Trigonal Cu3Bi2PS6 from first principles

This crystal was modelled from Ag3Bi2SbS6 (P3m1; itself made from AgBiS2 by substitution) by replacing Sb by P, then replacing Ag by Cu.

Method
PBE: plane-wave DFT (VASP), gave the structure
MACE-MPA-0: machine-learned potential, relaxed for itself

Computing times, on virtual CPUs of a shared server
Method | k-points | One run
PBE (VASP) | 7×7×1 | 2.7 min on 1 CPU
MACE-MPA-0 | n/a | under 1 s on 1 CPU
One run is the wall time to compute the 12-atom cell from scratch, at fixed geometry with those k-points, plus any analysis of its bands, orbitals and charges, which differs between methods.

A machine-learned potential finds that this structure, once disturbed, distorts and gains at least 111 meV per atom. The formation energy's elemental references include orthorhombic P and the S8 molecule.

Properties
Property | PBE | MACE-MPA-0
Formation energy (eV/atom) | −0.055 | −0.054
Volume per atom (Å³) | 18.45 | 18.58

It has no band gap in PBE. Local-orbital PBEsol in the program SIESTA disagrees on the formation energy, giving −0.189 eV/atom.

Stability
At 0 K, MACE-MPA-0 finds it unstable, with imaginary vibration at the zone centre (down to 227i cm⁻¹).

Structure
data_Cu3Bi2PS6
_symmetry_space_group_name_H-M 'P-3m1'
_symmetry_Int_Tables_number 164
_cell_length_a 3.769
_cell_length_b 3.769
_cell_length_c 17.999
_cell_angle_alpha 90
_cell_angle_beta 90
_cell_angle_gamma 120
loop_
_atom_site_label
_atom_site_fract_x
_atom_site_fract_y
_atom_site_fract_z
S1 0.3333 0.6667 0.4264
S2 0 0 0.2224
S3 0.6667 0.3333 0.0748
Cu1 0 0 0.5
Cu2 0.3333 0.6667 0.1462
P1 0 0 0
Bi1 0.6667 0.3333 0.3244

Cu has 6 S at 2.53 to 2.57 Å; Bi has 6 S at 2.85 Å; P has 6 S at 2.56 Å.